Relaxed structures: TaW

In TaW, every Ta atom was replaced by Ti or Nb. Each began in the structure of TaW, and the atoms and the lattice relaxed within its symmetry.

TaW (Cmmm), relaxed in r2SCAN (VASP):
{"group": "Cmmm", "cell": {"a": 3.233, "b": 4.611, "c": 4.522}, "sites": [["Ta", "2a", 0, 0, 0], ["W", "2c", 0, 0.5, 0.5]]}

TaW (Cmmm), relaxed in MS-B86bl (VASP):
{"group": "Cmmm", "cell": {"a": 3.211, "b": 4.579, "c": 4.514}, "sites": [["Ta", "2a", 0, 0, 0], ["W", "2c", 0, 0.5, 0.5]]}

TaW (Cmmm), relaxed in BLYP (SIESTA):
{"group": "Cmmm", "cell": {"a": 3.272, "b": 4.68, "c": 4.587}, "sites": [["Ta", "2a", 0, 0, 0], ["W", "2c", 0, 0.5, 0.5]]}

TiW (Cmmm), relaxed in MS-B86bl (VASP):
{"group": "Cmmm", "cell": {"a": 3.159, "b": 4.537, "c": 4.443}, "sites": [["Ti", "2a", 0, 0, 0], ["W", "2c", 0, 0.5, 0.5]]}

NbW (Cmmm), relaxed in MS-B86bl (VASP):
{"group": "Cmmm", "cell": {"a": 3.208, "b": 4.544, "c": 4.553}, "sites": [["Nb", "2a", 0, 0, 0], ["W", "2c", 0, 0.5, 0.5]]}

NbW (Cmmm), relaxed in BLYP (SIESTA):
{"group": "Cmmm", "cell": {"a": 3.273, "b": 4.63, "c": 4.637}, "sites": [["Nb", "2a", 0, 0, 0], ["W", "2c", 0, 0.5, 0.5]]}
